Relaxed structures: Ca2Cu2Ga

Films of Ca2Cu2Ga were cut with (010) or (100) faces. Each has the bulk's composition, and bare surfaces. Indices refer to the conventional cell of the ordered crystal (C2/c). The in-plane lattice was held at the bulk's, and all atoms relaxed.

Ca2Cu2Ga (C2/c), relaxed in PBEsol:
{"group": "C2/c", "cell": {"a": 9.332, "b": 5.554, "c": 7.871, "beta": 102.35}, "sites": [["Ca", "8f", 0.1512, 0.1318, 0.152], ["Cu", "8f", 0.1296, 0.3677, 0.5003], ["Ga", "4e", 0, 0.3671, 0.75]]}

Ca2Cu2Ga (C2/c), relaxed in r2SCAN+D3(BJ):
{"group": "C2/c", "cell": {"a": 9.31, "b": 5.546, "c": 7.898, "beta": 102.38}, "sites": [["Ca", "8f", 0.1513, 0.1314, 0.1521], ["Cu", "8f", 0.1287, 0.369, 0.4998], ["Ga", "4e", 0, 0.365, 0.75]]}

The (010) surface of Ca2Cu2Ga (C2/c), 11.1 Å film, relaxed in r2SCAN:
40
Lattice="7.9573 0.0168 0 -2.0016 9.1705 0 0 0 22.8287" pbc="T T F"
Ca 2.011 2.958 6.423
Ca -0.034 6.221 6.423
Cu 7.706 0.749 6.729
Cu 2.229 8.447 6.729
Ga 1.989 0.004 6.808
Ca 6.047 3.103 7.744
Ca 3.887 6.093 7.744
Cu 3.719 1.319 8.103
Cu 6.215 7.876 8.103
Ga 5.968 0.013 8.217
Cu 3.24 3.529 9.162
Ga 0.989 4.589 9.162
Cu 6.694 5.667 9.162
Ca 0.856 1.375 9.34
Ca 1.121 7.804 9.34
Ga 4.967 4.598 10.635
Cu 7.2 3.449 10.671
Cu 2.734 5.747 10.671
Ca 4.893 1.432 10.824
Ca 5.041 7.764 10.824
Ca 2.064 3.17 12.005
Ca -0.087 6.009 12.005
Ga 1.989 0.004 12.194
Cu -0.244 1.153 12.158
Cu 2.221 8.026 12.158
Ca 6.101 3.227 13.489
Ca 3.834 5.968 13.489
Ga 5.968 0.013 13.667
Cu 3.716 1.073 13.667
Cu -1.739 8.105 13.667
Ga 0.989 4.589 14.612
Cu 3.237 3.283 14.726
Cu -1.26 5.896 14.726
Ca 0.909 1.499 15.084
Ca 1.068 7.68 15.084
Ga 4.967 4.598 16.02
Cu -0.749 3.853 16.099
Cu 2.726 5.326 16.099
Ca 4.945 1.644 16.405
Ca 4.989 7.552 16.405

The (010) surface of Ca2Cu2Ga (C2/c), 11.1 Å film, relaxed in PBEsol:
40
Lattice="7.871 0.0013 0 -1.9976 9.1157 0 0 0 22.8287" pbc="T T F"
Ca 1.984 2.949 6.482
Ca -0.046 6.167 6.482
Ga 1.968 0 6.814
Cu 7.618 0.779 6.757
Cu 2.191 8.339 6.757
Ca 5.987 3.083 7.819
Ca 3.822 6.035 7.819
Cu 3.69 1.29 8.113
Cu 6.119 7.828 8.113
Ga 5.903 0.001 8.249
Cu 3.201 3.481 9.182
Ga 0.969 4.558 9.169
Cu 6.608 5.637 9.182
Ca 0.859 1.363 9.349
Ca 1.079 7.753 9.349
Cu 7.123 3.39 10.693
Ga 4.904 4.559 10.661
Cu 2.686 5.728 10.693
Ca 4.824 1.402 10.831
Ca 4.985 7.716 10.831
Ca 2.049 3.157 11.997
Ca -0.111 5.959 11.997
Cu -0.25 1.17 12.136
Cu 2.188 7.947 12.136
Ga 1.968 0 12.168
Ca 6.013 3.196 13.48
Ca 3.796 5.922 13.48
Cu 3.671 1.078 13.647
Cu -1.733 8.038 13.647
Ga 5.903 0.001 13.66
Ga 0.969 4.558 14.58
Cu 3.183 3.269 14.715
Cu -1.245 5.847 14.715
Ca 0.885 1.476 15.01
Ca 1.053 7.64 15.01
Ga 4.904 4.559 16.015
Cu -0.745 3.78 16.071
Cu 2.683 5.336 16.071
Ca 4.888 1.61 16.347
Ca 4.921 7.508 16.347

The (010) surface of Ca2Cu2Ga (C2/c), 11.1 Å film, relaxed in r2SCAN+D3(BJ):
40
Lattice="7.898 0.0042 0 -2.001 9.0923 0 0 0 22.8287" pbc="T T F"
Ca 1.998 2.938 6.431
Ca -0.05 6.157 6.431
Cu 7.629 0.721 6.733
Cu 2.217 8.378 6.733
Ga 1.975 0.001 6.811
Ca 6.004 3.069 7.767
Ca 3.842 6.03 7.767
Cu 3.691 1.305 8.123
Cu 6.155 7.794 8.123
Ga 5.924 0.003 8.261
Cu 3.216 3.495 9.181
Ga 0.974 4.547 9.159
Cu 6.63 5.604 9.181
Ca 0.852 1.36 9.343
Ca 1.096 7.734 9.343
Cu 7.145 3.39 10.683
Ga 4.923 4.549 10.666
Cu 2.701 5.708 10.683
Ca 4.846 1.406 10.837
Ca 5 7.693 10.837
Ca 2.051 3.144 11.992
Ca -0.103 5.95 11.992
Cu -0.248 1.16 12.146
Cu 2.196 7.934 12.146
Ga 1.975 0.001 12.163
Ca 6.045 3.19 13.486
Ca 3.801 5.908 13.486
Cu 3.682 1.055 13.647
Cu -1.734 8.039 13.647
Ga 5.924 0.003 13.67
Ga 0.974 4.547 14.568
Cu 3.207 3.245 14.706
Cu -1.259 5.849 14.706
Ca 0.894 1.482 15.062
Ca 1.054 7.613 15.062
Ga 4.923 4.549 16.018
Cu -0.731 3.829 16.095
Cu 2.679 5.265 16.095
Ca 4.9 1.613 16.398
Ca 4.946 7.486 16.398

The (100) surface of Ca2Cu2Ga (C2/c), 13.7 Å film, relaxed in r2SCAN:
30
Lattice="7.9573 0 0 0 5.6016 0 0 0 24.8982" pbc="T T F"
Ca 1.95 2.025 6.398
Ca 5.929 3.576 6.398
Cu 4.803 0.669 6.957
Cu 0.825 4.932 6.957
Ga 7.041 0.794 7.812
Ga 3.062 4.808 7.812
Cu 1.313 0.806 9.078
Cu 5.292 4.796 9.078
Ca 4.097 2.086 9.258
Ca 0.119 3.515 9.258
Ca 6.912 0.719 11.056
Ca 2.934 4.883 11.056
Cu 1.773 2.078 11.286
Cu 5.751 3.523 11.286
Ga 4.01 2.06 12.449
Ga 0.032 3.541 12.449
Cu 6.248 2.078 13.612
Cu 2.269 3.523 13.612
Ca 1.108 0.719 13.843
Ca 5.087 4.883 13.843
Ca 3.923 2.086 15.641
Ca 7.902 3.515 15.641
Cu 6.708 0.806 15.821
Cu 2.729 4.796 15.821
Ga 0.98 0.794 17.086
Ga 4.959 4.808 17.086
Cu 3.217 0.669 17.941
Cu 7.196 4.932 17.941
Ca 6.07 2.025 18.5
Ca 2.092 3.576 18.5

The (100) surface of Ca2Cu2Ga (C2/c), 13.7 Å film, relaxed in PBEsol:
30
Lattice="7.871 0 0 0 5.5542 0 0 0 24.8982" pbc="T T F"
Ca 1.901 2.005 6.447
Ca 5.836 3.549 6.447
Cu 4.717 0.676 6.96
Cu 0.781 4.878 6.96
Ga 6.94 0.798 7.851
Ga 3.004 4.756 7.851
Cu 1.289 0.796 9.1
Cu 5.224 4.758 9.1
Ca 4.045 2.059 9.275
Ca 0.109 3.495 9.275
Ca 6.83 0.721 11.069
Ca 2.894 4.833 11.069
Cu 1.745 2.053 11.281
Cu 5.68 3.501 11.281
Ga 3.967 2.031 12.449
Ga 0.031 3.523 12.449
Cu 6.189 2.053 13.617
Cu 2.254 3.501 13.617
Ca 1.104 0.721 13.829
Ca 5.04 4.833 13.829
Ca 3.889 2.059 15.623
Ca 7.824 3.495 15.623
Cu 6.645 0.796 15.799
Cu 2.71 4.758 15.799
Ga 0.994 0.798 17.047
Ga 4.929 4.756 17.047
Cu 3.217 0.676 17.938
Cu 7.152 4.878 17.938
Ca 6.033 2.005 18.451
Ca 2.097 3.549 18.451

The (100) surface of Ca2Cu2Ga (C2/c), 13.7 Å film, relaxed in r2SCAN+D3(BJ):
30
Lattice="7.898 0 0 0 5.5465 0 0 0 24.8982" pbc="T T F"
Ca 1.93 2.005 6.411
Ca 5.879 3.542 6.411
Cu 4.754 0.668 6.967
Cu 0.805 4.879 6.967
Ga 6.98 0.798 7.839
Ga 3.031 4.748 7.839
Cu 1.302 0.797 9.098
Cu 5.251 4.749 9.098
Ca 4.065 2.057 9.274
Ca 0.116 3.489 9.274
Ca 6.858 0.718 11.068
Ca 2.909 4.828 11.068
Cu 1.755 2.056 11.29
Cu 5.704 3.491 11.29
Ga 3.98 2.023 12.449
Ga 0.031 3.523 12.449
Cu 6.206 2.056 13.608
Cu 2.257 3.491 13.608
Ca 1.103 0.718 13.83
Ca 5.052 4.828 13.83
Ca 3.896 2.057 15.624
Ca 7.845 3.489 15.624
Cu 6.659 0.797 15.8
Cu 2.71 4.749 15.8
Ga 0.981 0.798 17.059
Ga 4.93 4.748 17.059
Cu 3.207 0.668 17.931
Cu 7.156 4.879 17.931
Ca 6.031 2.005 18.487
Ca 2.082 3.542 18.487
